Relaxed structures: B2Nb2SO7

Biaxial strain was applied to B2Nb2SO7 in the (010) plane. Positive strain is tensile. Indices refer to the conventional cell of the ordered crystal (Cm). The atoms and the rest of the lattice relaxed, so that the only stress is the imposed one.

B2Nb2SO7 (Cm), -1% biaxial strain in the (010) plane, relaxed in PBEsol (VASP):
{"group": "Cm", "cell": {"a": 8.537, "b": 6.283, "c": 5.546, "beta": 127.47}, "sites": [["B", "2a", 0.0069, 0.5, 0.2612], ["B", "2a", 0.4661, 0.5, 0.9467], ["Nb", "2a", 0.0198, 0.5, 0.782], ["Nb", "2a", 0.4784, 0.5, 0.4869], ["O", "2a", 0.1813, 0.5, 0.2522], ["O", "2a", 0.3199, 0.5, 0.9978], ["O", "2a", 0.3486, 0, 0.9353], ["O", "4b", 0.0137, 0.3227, 0.446], ["O", "4b", 0.4805, 0.3232, 0.7956], ["S", "2a", 0.1905, 0, 0.3546]]}

B2Nb2SO7 (Cm), -2% biaxial strain in the (010) plane, relaxed in PBEsol (VASP):
{"group": "Cm", "cell": {"a": 8.451, "b": 6.308, "c": 5.49, "beta": 127.47}, "sites": [["B", "2a", 0.0064, 0.5, 0.2616], ["B", "2a", 0.4655, 0.5, 0.9451], ["Nb", "2a", 0.02, 0.5, 0.7827], ["Nb", "2a", 0.4823, 0.5, 0.4907], ["O", "2a", 0.1809, 0.5, 0.2527], ["O", "2a", 0.3202, 0.5, 0.9995], ["O", "2a", 0.3438, 0, 0.932], ["O", "4b", 0.0152, 0.3226, 0.4467], ["O", "4b", 0.4793, 0.3227, 0.7951], ["S", "2a", 0.1922, 0, 0.3522]]}

B2Nb2SO7 (Cm), -3% biaxial strain in the (010) plane, relaxed in PBEsol (VASP):
{"group": "Cm", "cell": {"a": 8.364, "b": 6.333, "c": 5.434, "beta": 127.47}, "sites": [["B", "2a", 0.0061, 0.5, 0.2624], ["B", "2a", 0.4644, 0.5, 0.9429], ["Nb", "2a", 0.02, 0.5, 0.7833], ["Nb", "2a", 0.4862, 0.5, 0.4945], ["O", "2a", 0.1808, 0.5, 0.2534], ["O", "2a", 0.3204, 0.5, 0.0012], ["O", "2a", 0.3393, 0, 0.9292], ["O", "4b", 0.0169, 0.3223, 0.4477], ["O", "4b", 0.4776, 0.3222, 0.7942], ["S", "2a", 0.1937, 0, 0.3492]]}

B2Nb2SO7 (Cm), -3% biaxial strain in the (010) plane, other dimensions held, relaxed in PBEsol (VASP):
{"group": "Cm", "cell": {"a": 8.364, "b": 6.259, "c": 5.434, "beta": 127.47}, "sites": [["B", "2a", 0.0063, 0.5, 0.2615], ["B", "2a", 0.464, 0.5, 0.9438], ["Nb", "2a", 0.0201, 0.5, 0.7836], ["Nb", "2a", 0.4866, 0.5, 0.4943], ["O", "2a", 0.1809, 0.5, 0.2534], ["O", "2a", 0.32, 0.5, 0.0013], ["O", "2a", 0.3388, 0, 0.9296], ["O", "4b", 0.0176, 0.3214, 0.4479], ["O", "4b", 0.4769, 0.3213, 0.7942], ["S", "2a", 0.1942, 0, 0.3483]]}
